Relaxed structures: MgSc3Ni2

Films of MgSc3Ni2 with (110) faces were cut to different thicknesses. Each has the bulk's composition, and bare surfaces. Indices refer to the conventional cell of the ordered crystal (P4/mmm). The in-plane lattice was held at the bulk's, and all atoms relaxed.

The (110) surface of MgSc3Ni2 (P4/mmm), 4.4 Å film, relaxed in r2SCAN:
12
Lattice="10.9237 0 0 0 4.4786 0 0 0 15.2233" pbc="T T F"
Sc 0 2.239 6.458
Sc 3.125 2.239 6.465
Sc 7.799 2.239 6.465
Mg 5.462 0 6.628
Ni 1.63 0 6.852
Ni 9.294 0 6.852
Ni 1.63 2.239 8.371
Ni 9.294 2.239 8.371
Mg 5.462 2.239 8.596
Sc 0 0 8.766
Sc 3.125 0 8.759
Sc 7.799 0 8.759

The (110) surface of MgSc3Ni2 (P4/mmm), 4.4 Å film, relaxed in PBEsol:
12
Lattice="10.8194 0 0 0 4.4467 0 0 0 15.2233" pbc="T T F"
Sc 0 2.223 6.456
Sc 3.094 2.223 6.474
Sc 7.726 2.223 6.474
Mg 5.41 0 6.62
Ni 1.605 0 6.852
Ni 9.215 0 6.852
Ni 1.605 2.223 8.371
Ni 9.215 2.223 8.371
Mg 5.41 2.223 8.603
Sc 3.094 0 8.749
Sc 7.726 0 8.749
Sc 0 0 8.767

The (110) surface of MgSc3Ni2 (P4/mmm), 4.4 Å film, relaxed in r2SCAN+rVV10:
12
Lattice="10.8966 0 0 0 4.4639 0 0 0 15.2233" pbc="T T F"
Sc 0 2.232 6.448
Sc 3.114 2.232 6.461
Sc 7.783 2.232 6.461
Mg 5.448 0 6.624
Ni 1.618 0 6.853
Ni 9.279 0 6.853
Ni 1.618 2.232 8.37
Ni 9.279 2.232 8.37
Mg 5.448 2.232 8.599
Sc 0 0 8.775
Sc 3.114 0 8.762
Sc 7.783 0 8.762

The (110) surface of MgSc3Ni2 (P4/mmm), 6.7 Å film, relaxed in r2SCAN:
18
Lattice="10.9237 0 0 0 4.4786 0 0 0 17.4467" pbc="T T F"
Mg 5.462 0 6.528
Sc 0 2.239 6.462
Sc 3.052 2.239 6.456
Sc 7.872 2.239 6.456
Ni 1.618 0 6.767
Ni 9.306 0 6.767
Sc 0 0 8.723
Sc 3.158 0 8.723
Sc 7.765 0 8.723
Ni 1.638 2.239 8.723
Mg 5.462 2.239 8.723
Ni 9.286 2.239 8.723
Ni 1.618 0 10.679
Ni 9.306 0 10.679
Mg 5.462 0 10.919
Sc 0 2.239 10.985
Sc 3.052 2.239 10.991
Sc 7.872 2.239 10.991

The (110) surface of MgSc3Ni2 (P4/mmm), 6.7 Å film, relaxed in PBEsol:
18
Lattice="10.8194 0 0 0 4.4467 0 0 0 17.4467" pbc="T T F"
Mg 5.41 0 6.515
Sc 0 2.223 6.485
Sc 3.024 2.223 6.479
Sc 7.795 2.223 6.479
Ni 1.604 0 6.781
Ni 9.216 0 6.781
Sc 0 0 8.723
Sc 3.145 0 8.723
Sc 7.675 0 8.723
Ni 1.634 2.223 8.723
Mg 5.41 2.223 8.723
Ni 9.186 2.223 8.723
Ni 1.604 0 10.665
Ni 9.216 0 10.665
Mg 5.41 0 10.932
Sc 0 2.223 10.962
Sc 3.024 2.223 10.968
Sc 7.795 2.223 10.968

The (110) surface of MgSc3Ni2 (P4/mmm), 6.7 Å film, relaxed in r2SCAN+rVV10:
18
Lattice="10.8966 0 0 0 4.4639 0 0 0 17.4467" pbc="T T F"
Mg 5.448 0 6.525
Sc 0 2.232 6.457
Sc 3.044 2.232 6.455
Sc 7.853 2.232 6.455
Ni 1.61 0 6.772
Ni 9.287 0 6.772
Sc 0 0 8.723
Sc 3.152 0 8.723
Sc 7.744 0 8.723
Ni 1.629 2.232 8.723
Mg 5.448 2.232 8.723
Ni 9.267 2.232 8.723
Ni 1.61 0 10.675
Ni 9.287 0 10.675
Mg 5.448 0 10.921
Sc 0 2.232 10.99
Sc 3.044 2.232 10.992
Sc 7.853 2.232 10.992
